Relaxed structures: Zn2SnGeN4

Biaxial strain was applied to Zn2SnGeN4 in the (010) plane. Positive strain is tensile. Indices refer to the conventional cell of the ordered crystal (Pmn21). The atoms and the rest of the lattice relaxed, so that the only stress is the imposed one.

Zn2SnGeN4 (Pmn21), relaxed in PBEsol (VASP):
{"group": "Pmn2_1", "cell": {"a": 6.484, "b": 5.689, "c": 5.335}, "sites": [["Ge", "2a", 0, 0.3277, 0.9987], ["N", "2a", 0, 0.3249, 0.6491], ["N", "2a", 0, 0.6404, 0.1111], ["N", "4b", 0.2339, 0.1701, 0.1182], ["Sn", "2a", 0, 0.6594, 0.4997], ["Zn", "4b", 0.2491, 0.8334, 0.9997]]}

Zn2SnGeN4 (Pmn21), +0.75% biaxial strain in the (010) plane, relaxed in HSE06 (VASP):
{"group": "Pmn2_1", "cell": {"a": 6.532, "b": 5.689, "c": 5.373}, "sites": [["Ge", "2a", 0, 0.3292, 0.9984], ["N", "2a", 0, 0.3275, 0.6517], ["N", "2a", 0, 0.6389, 0.1145], ["N", "4b", 0.2342, 0.1748, 0.115], ["Sn", "2a", 0, 0.6585, 0.4994], ["Zn", "4b", 0.2492, 0.8334, 0.0002]]}

Zn2SnGeN4 (Pmn21), +0.75% biaxial strain in the (010) plane, relaxed in PBEsol (VASP):
{"group": "Pmn2_1", "cell": {"a": 6.532, "b": 5.657, "c": 5.375}, "sites": [["Ge", "2a", 0, 0.328, 0.9983], ["N", "2a", 0, 0.324, 0.6499], ["N", "2a", 0, 0.6421, 0.1118], ["N", "4b", 0.2337, 0.1713, 0.1184], ["Sn", "2a", 0, 0.6601, 0.499], ["Zn", "4b", 0.2493, 0.8327, 0.9992]]}

Zn2SnGeN4 (Pmn21), +0.75% biaxial strain in the (010) plane, relaxed in r2SCAN (VASP):
{"group": "Pmn2_1", "cell": {"a": 6.541, "b": 5.678, "c": 5.383}, "sites": [["Ge", "2a", 0, 0.3285, 0.9984], ["N", "2a", 0, 0.3249, 0.6507], ["N", "2a", 0, 0.6411, 0.1126], ["N", "4b", 0.2338, 0.1728, 0.1172], ["Sn", "2a", 0, 0.6593, 0.4991], ["Zn", "4b", 0.2492, 0.8336, 0.9995]]}

Zn2SnGeN4 (Pmn21), +1.5% biaxial strain in the (010) plane, relaxed in HSE06 (VASP):
{"group": "Pmn2_1", "cell": {"a": 6.581, "b": 5.66, "c": 5.413}, "sites": [["Ge", "2a", 0, 0.3295, 0.998], ["N", "2a", 0, 0.3267, 0.6525], ["N", "2a", 0, 0.6404, 0.1153], ["N", "4b", 0.234, 0.176, 0.115], ["Sn", "2a", 0, 0.659, 0.4988], ["Zn", "4b", 0.2493, 0.8327, 0.9999]]}

Zn2SnGeN4 (Pmn21), +1.5% biaxial strain in the (010) plane, relaxed in PBEsol (VASP):
{"group": "Pmn2_1", "cell": {"a": 6.581, "b": 5.627, "c": 5.415}, "sites": [["Ge", "2a", 0, 0.3282, 0.9979], ["N", "2a", 0, 0.323, 0.6508], ["N", "2a", 0, 0.6438, 0.1125], ["N", "4b", 0.2336, 0.1725, 0.1186], ["Sn", "2a", 0, 0.6606, 0.4983], ["Zn", "4b", 0.2494, 0.832, 0.9988]]}

Zn2SnGeN4 (Pmn21), +1.5% biaxial strain in the (010) plane, relaxed in r2SCAN (VASP):
{"group": "Pmn2_1", "cell": {"a": 6.59, "b": 5.647, "c": 5.423}, "sites": [["Ge", "2a", 0, 0.3286, 0.9979], ["N", "2a", 0, 0.3241, 0.6515], ["N", "2a", 0, 0.6425, 0.1133], ["N", "4b", 0.2336, 0.1739, 0.1173], ["Sn", "2a", 0, 0.66, 0.4983], ["Zn", "4b", 0.2492, 0.8327, 0.9994]]}

Zn2SnGeN4 (Pmn21), +2.25% biaxial strain in the (010) plane, relaxed in HSE06 (VASP):
{"group": "Pmn2_1", "cell": {"a": 6.63, "b": 5.633, "c": 5.453}, "sites": [["Ge", "2a", 0, 0.3297, 0.9976], ["N", "2a", 0, 0.326, 0.6533], ["N", "2a", 0, 0.6419, 0.116], ["N", "4b", 0.2339, 0.1771, 0.1149], ["Sn", "2a", 0, 0.6595, 0.4981], ["Zn", "4b", 0.2493, 0.8322, 0.9997]]}

Zn2SnGeN4 (Pmn21), +2.25% biaxial strain in the (010) plane, relaxed in PBEsol (VASP):
{"group": "Pmn2_1", "cell": {"a": 6.63, "b": 5.597, "c": 5.455}, "sites": [["Ge", "2a", 0, 0.3284, 0.9975], ["N", "2a", 0, 0.3221, 0.6515], ["N", "2a", 0, 0.6454, 0.1131], ["N", "4b", 0.2334, 0.1737, 0.1187], ["Sn", "2a", 0, 0.6612, 0.4976], ["Zn", "4b", 0.2494, 0.8313, 0.9986]]}

Zn2SnGeN4 (Pmn21), +2.25% biaxial strain in the (010) plane, relaxed in r2SCAN (VASP):
{"group": "Pmn2_1", "cell": {"a": 6.639, "b": 5.618, "c": 5.463}, "sites": [["Ge", "2a", 0, 0.3286, 0.9974], ["N", "2a", 0, 0.3232, 0.6521], ["N", "2a", 0, 0.644, 0.1139], ["N", "4b", 0.2335, 0.1751, 0.1173], ["Sn", "2a", 0, 0.6605, 0.4976], ["Zn", "4b", 0.2491, 0.832, 0.9993]]}

Zn2SnGeN4 (Pmn21), +2.25% biaxial strain in the (010) plane, other dimensions held, relaxed in HSE06 (VASP):
{"group": "Pmn2_1", "cell": {"a": 6.63, "b": 5.72, "c": 5.453}, "sites": [["Ge", "2a", 0, 0.3301, 0.998], ["N", "2a", 0, 0.3278, 0.6529], ["N", "2a", 0, 0.6394, 0.1158], ["N", "4b", 0.234, 0.1766, 0.1139], ["Sn", "2a", 0, 0.6582, 0.4989], ["Zn", "4b", 0.2493, 0.8328, 0.0005]]}

Zn2SnGeN4 (Pmn21), +2.25% biaxial strain in the (010) plane, other dimensions held, relaxed in PBEsol (VASP):
{"group": "Pmn2_1", "cell": {"a": 6.63, "b": 5.689, "c": 5.455}, "sites": [["Ge", "2a", 0, 0.3288, 0.9979], ["N", "2a", 0, 0.324, 0.651], ["N", "2a", 0, 0.6428, 0.1129], ["N", "4b", 0.2336, 0.173, 0.1175], ["Sn", "2a", 0, 0.6597, 0.4985], ["Zn", "4b", 0.2494, 0.8323, 0.9995]]}

Zn2SnGeN4 (Pmn21), +2.25% biaxial strain in the (010) plane, other dimensions held, relaxed in r2SCAN (VASP):
{"group": "Pmn2_1", "cell": {"a": 6.639, "b": 5.708, "c": 5.463}, "sites": [["Ge", "2a", 0, 0.3294, 0.9977], ["N", "2a", 0, 0.3249, 0.6516], ["N", "2a", 0, 0.6417, 0.1136], ["N", "4b", 0.2337, 0.1747, 0.1162], ["Sn", "2a", 0, 0.6588, 0.4984], ["Zn", "4b", 0.249, 0.8334, 0.0003]]}
